Relaxed structures: PbI2

A second layer was laid on a sheet of PbI2, in different stackings. The atoms and the in-plane lattice relaxed, and the threefold axis kept the layers from sliding.

A sheet of PbI2, relaxed in r2SCAN+D3(BJ) (VASP):
3
Lattice="4.5808 0 0 -2.2904 3.9671 0 0 0 16.7782" pbc="T T F"
I 2.29 1.322 6.506
Pb 0 0 8.389
I 0 2.645 10.272

A sheet of PbI2, relaxed in revPBE+D3 (GPAW):
3
Lattice="4.6038 0 0 -2.3019 3.987 0 0 0 16.7782" pbc="T T F"
I 2.302 1.329 6.472
Pb 0 0 8.389
I 0 2.658 10.306

A sheet of PbI2, two layers, parallel, I over I, relaxed in r2SCAN+D3(BJ) (VASP):
6
Lattice="4.573 0 0 -2.2865 3.9603 0 0 0 24.325" pbc="T T F"
I 0 0 6.313
Pb 0 2.64 8.199
I 2.286 1.32 10.082
I 2.286 1.32 14.243
Pb 0 0 16.126
I 0 2.64 18.012

A sheet of PbI2, two layers, parallel, I over I, relaxed in revPBE+D3 (GPAW):
6
Lattice="4.5943 0 0 -2.2972 3.9788 0 0 0 24.325" pbc="T T F"
I 0 0 6.202
Pb 0 2.653 8.123
I 2.297 1.326 10.04
I 2.297 1.326 14.285
Pb 0 0 16.202
I 0 2.653 18.123

A sheet of PbI2, two layers, parallel, I over Pb, relaxed in r2SCAN+D3(BJ) (VASP):
6
Lattice="4.5811 0 0 -2.2906 3.9674 0 0 0 23.625" pbc="T T F"
I 0 0 6.359
Pb 0 2.645 8.24
I 2.291 1.322 10.116
I 0 2.645 13.509
Pb 2.291 1.322 15.385
I 0 0 17.266

A sheet of PbI2, two layers, parallel, I over Pb, relaxed in PBE+D3(BJ) (VASP):
6
Lattice="4.5507 0 0 -2.2753 3.941 0 0 0 23.625" pbc="T T F"
I 0 0 6.37
Pb 0 2.627 8.274
I 2.275 1.314 10.172
I 0 2.627 13.453
Pb 2.275 1.314 15.351
I 0 0 17.255

A sheet of PbI2, two layers, parallel, I over Pb, relaxed in revPBE+D3 (GPAW):
6
Lattice="4.6076 0 0 -2.3038 3.9903 0 0 0 23.625" pbc="T T F"
I 0 0 6.33
Pb 0 2.66 8.243
I 2.304 1.33 10.143
I 0 2.66 13.482
Pb 2.304 1.33 15.382
I 0 0 17.295

A sheet of PbI2, two layers, parallel, I over a deeper I, relaxed in r2SCAN+D3(BJ) (VASP):
6
Lattice="4.5787 0 0 -2.2893 3.9653 0 0 0 23.625" pbc="T T F"
I 0 0 6.37
Pb 0 2.644 8.252
I 2.289 1.322 10.132
I 0 0 13.493
Pb 0 2.644 15.373
I 2.289 1.322 17.255

A sheet of PbI2, two layers, parallel, I over a deeper I, relaxed in revPBE+D3 (GPAW):
6
Lattice="4.6059 0 0 -2.3029 3.9888 0 0 0 23.625" pbc="T T F"
I 0 0 6.33
Pb 0 2.659 8.244
I 2.303 1.33 10.146
I 0 0 13.479
Pb 0 2.659 15.381
I 2.303 1.33 17.295

A sheet of PbI2, two layers, turned 180°, I over a deeper I, relaxed in r2SCAN+D3(BJ) (VASP):
6
Lattice="4.5829 0 0 -2.2914 3.9689 0 0 0 23.625" pbc="T T F"
I 0 0 6.379
Pb 0 2.646 8.26
I 2.291 1.323 10.135
I 0 0 13.49
Pb 2.291 1.323 15.365
I 0 2.646 17.245

A sheet of PbI2, two layers, turned 180°, I over a deeper I, relaxed in revPBE+D3 (GPAW):
6
Lattice="4.6058 0 0 -2.3029 3.9887 0 0 0 23.625" pbc="T T F"
I 0 0 6.33
Pb 0 2.659 8.244
I 2.303 1.33 10.146
I 0 0 13.48
Pb 2.303 1.33 15.38
I 0 2.659 17.294
